Relaxed structures: HfVS4

In a sheet of HfVS4, every Hf atom was replaced by Ti or Zr. Each began in the structure of HfVS4, and the atoms and the in-plane lattice relaxed within its symmetry.

A sheet of HfVS4, spin-polarized, relaxed in PBEsol (GPAW):
6
Lattice="0 3.4009 0 -5.9047 0 0 0 0 15.9677" pbc="T T F"
S -4.829 1.7 6.499
S -2.068 0 6.565
Hf 0 0 7.984
V -2.952 1.7 7.984
S -3.837 0 9.403
S -1.075 1.7 9.469

A sheet of TiVS4, spin-polarized, relaxed in PBEsol (GPAW):
6
Lattice="0 3.2322 0 -5.6015 0 0 0 0 15.8974" pbc="T T F"
S -1.902 0 6.499
S -4.635 1.616 6.481
Ti 0 0 7.949
V -2.801 1.616 7.949
S -3.7 0 9.398
S -0.967 1.616 9.416

A sheet of TiVS4, held on the lattice of HfVS4, spin-polarized, relaxed in PBEsol (GPAW):
6
Lattice="0 3.4009 0 -5.9046 0 0 0 0 15.9677" pbc="T T F"
S -2.005 0 6.604
S -4.895 1.7 6.59
Ti 0 0 7.984
V -2.952 1.7 7.984
S -3.9 0 9.363
S -1.01 1.7 9.378
